Relaxed structures: W2SiGe3

Superlattices of W2SiGe3 and Mo2SiGe3 were built with (100) interfaces. Each has n planes of W and then n of Mo, and n was varied. Indices refer to the conventional cell of the ordered crystal (Amm2). On the tetragonal axes of the simpler crystal in which Ge and Si aren't told apart, (100) is of the type {110}. Each stands free: its atoms and lattice relaxed, so the two kinds of layer share one in-plane lattice. The two pure crystals are given unstrained, in the same structure.

W2SiGe3 (Amm2), relaxed in r2SCAN (our DFT code):
{"group": "Amm2", "cell": {"a": 4.662, "b": 4.662, "c": 8.085}, "sites": [["Ge", "2a", 0, 0, 0.3356], ["Ge", "2a", 0, 0, 0.6638], ["Ge", "2b", 0.5, 0, 0.837], ["Si", "2b", 0.5, 0, 0.1602], ["W", "2a", 0, 0, 0.004], ["W", "2b", 0.5, 0, 0.4994]]}

W2SiGe3 (Amm2), relaxed in PBEsol (our DFT code):
{"group": "Amm2", "cell": {"a": 4.638, "b": 4.64, "c": 8.096}, "sites": [["Ge", "2a", 0, 0, 0.3351], ["Ge", "2a", 0, 0, 0.6643], ["Ge", "2b", 0.5, 0, 0.8363], ["Si", "2b", 0.5, 0, 0.1609], ["W", "2a", 0, 0, 0.0041], ["W", "2b", 0.5, 0, 0.4992]]}

W2SiGe3 (Amm2), relaxed in r2SCAN-L (VASP):
{"group": "Amm2", "cell": {"a": 4.679, "b": 4.682, "c": 8.133}, "sites": [["Ge", "2a", 0, 0, 0.3358], ["Ge", "2a", 0, 0, 0.6636], ["Ge", "2b", 0.5, 0, 0.8371], ["Si", "2b", 0.5, 0, 0.1597], ["W", "2a", 0, 0, 0.0044], ["W", "2b", 0.5, 0, 0.4993]]}

W2SiGe3 (Amm2), relaxed in HSE06 (our DFT code):
{"group": "Amm2", "cell": {"a": 4.65, "b": 4.65, "c": 8.07}, "sites": [["Ge", "2a", 0, 0, 0.3363], ["Ge", "2a", 0, 0, 0.6642], ["Ge", "2b", 0.5, 0, 0.1631], ["Si", "2b", 0.5, 0, 0.8399], ["W", "2a", 0, 0, 0.9961], ["W", "2b", 0.5, 0, 0.5005]]}

MoWSiGe3 (Amm2), 1 + 1 superlattice, relaxed in PBEsol (our DFT code):
{"group": "Amm2", "cell": {"a": 4.634, "b": 4.633, "c": 8.09}, "sites": [["Ge", "2a", 0, 0, 0.3361], ["Ge", "2a", 0, 0, 0.6651], ["Ge", "2b", 0.5, 0, 0.1628], ["Mo", "2a", 0, 0, 0.9962], ["Si", "2b", 0.5, 0, 0.8393], ["W", "2b", 0.5, 0, 0.5005]]}

MoWSiGe3 (Amm2), 1 + 1 superlattice, relaxed in r2SCAN-L (VASP):
{"group": "Amm2", "cell": {"a": 4.678, "b": 4.677, "c": 8.135}, "sites": [["Ge", "2a", 0, 0, 0.3355], ["Ge", "2a", 0, 0, 0.6632], ["Ge", "2b", 0.5, 0, 0.838], ["Mo", "2a", 0, 0, 0.0041], ["Si", "2b", 0.5, 0, 0.1595], ["W", "2b", 0.5, 0, 0.4997]]}

MoWSiGe3 (Amm2), 1 + 1 superlattice, relaxed in HSE06 (our DFT code):
{"group": "Amm2", "cell": {"a": 4.644, "b": 4.64, "c": 8.067}, "sites": [["Ge", "2a", 0, 0, 0.3357], ["Ge", "2a", 0, 0, 0.6633], ["Ge", "2b", 0.5, 0, 0.8378], ["Mo", "2a", 0, 0, 0.0037], ["Si", "2b", 0.5, 0, 0.1597], ["W", "2b", 0.5, 0, 0.4999]]}

MoWSiGe3 (Cm), 2 + 2 superlattice, relaxed in PBEsol (our DFT code):
{"group": "Cm", "cell": {"a": 8.092, "b": 4.635, "c": 9.265, "beta": 90.0}, "sites": [["Ge", "2a", 0.1633, 0.5, 0.9994], ["Ge", "2a", 0.1642, 0.5, 0.5006], ["Ge", "2a", 0.3351, 0, 0.9995], ["Ge", "2a", 0.3356, 0, 0.5005], ["Ge", "2a", 0.3367, 0.5, 0.2493], ["Ge", "2a", 0.3371, 0.5, 0.7507], ["Mo", "2a", 0.0037, 0, 0.9997], ["Mo", "2a", 0.4995, 0, 0.7503], ["Si", "2a", 0.1604, 0, 0.7502], ["Si", "2a", 0.1608, 0, 0.2498], ["W", "2a", 0.004, 0, 0.5003], ["W", "2a", 0.4995, 0, 0.2497]]}

MoWSiGe3 (Cm), 2 + 2 superlattice, relaxed in r2SCAN-L (VASP):
{"group": "Cm", "cell": {"a": 8.136, "b": 4.679, "c": 9.353, "beta": 90.0}, "sites": [["Ge", "2a", 0.1624, 0.5, 0.0007], ["Ge", "2a", 0.1638, 0.5, 0.4993], ["Ge", "2a", 0.3355, 0, 0.0003], ["Ge", "2a", 0.3364, 0, 0.4996], ["Ge", "2a", 0.3375, 0.5, 0.7511], ["Ge", "2a", 0.3379, 0.5, 0.2489], ["Mo", "2a", 0.0039, 0, 0.0004], ["Mo", "2a", 0.4997, 0, 0.2496], ["Si", "2a", 0.1592, 0, 0.2503], ["Si", "2a", 0.1596, 0, 0.7497], ["W", "2a", 0.0044, 0, 0.4996], ["W", "2a", 0.4997, 0, 0.7504]]}

Mo2SiGe3 (Amm2), relaxed in r2SCAN (our DFT code):
{"group": "Amm2", "cell": {"a": 4.654, "b": 4.654, "c": 8.097}, "sites": [["Ge", "2a", 0, 0, 0.3359], ["Ge", "2a", 0, 0, 0.663], ["Ge", "2b", 0.5, 0, 0.8379], ["Mo", "2a", 0, 0, 0.0037], ["Mo", "2b", 0.5, 0, 0.5], ["Si", "2b", 0.5, 0, 0.1596]]}

Mo2SiGe3 (Amm2), relaxed in PBEsol (our DFT code):
{"group": "Amm2", "cell": {"a": 4.626, "b": 4.627, "c": 8.093}, "sites": [["Ge", "2a", 0, 0, 0.3355], ["Ge", "2a", 0, 0, 0.6633], ["Ge", "2b", 0.5, 0, 0.8373], ["Mo", "2a", 0, 0, 0.0037], ["Mo", "2b", 0.5, 0, 0.4997], ["Si", "2b", 0.5, 0, 0.1604]]}

Mo2SiGe3 (Amm2), relaxed in r2SCAN-L (VASP):
{"group": "Amm2", "cell": {"a": 4.673, "b": 4.676, "c": 8.145}, "sites": [["Ge", "2a", 0, 0, 0.3361], ["Ge", "2a", 0, 0, 0.6627], ["Ge", "2b", 0.5, 0, 0.8381], ["Mo", "2a", 0, 0, 0.004], ["Mo", "2b", 0.5, 0, 0.5], ["Si", "2b", 0.5, 0, 0.1591]]}
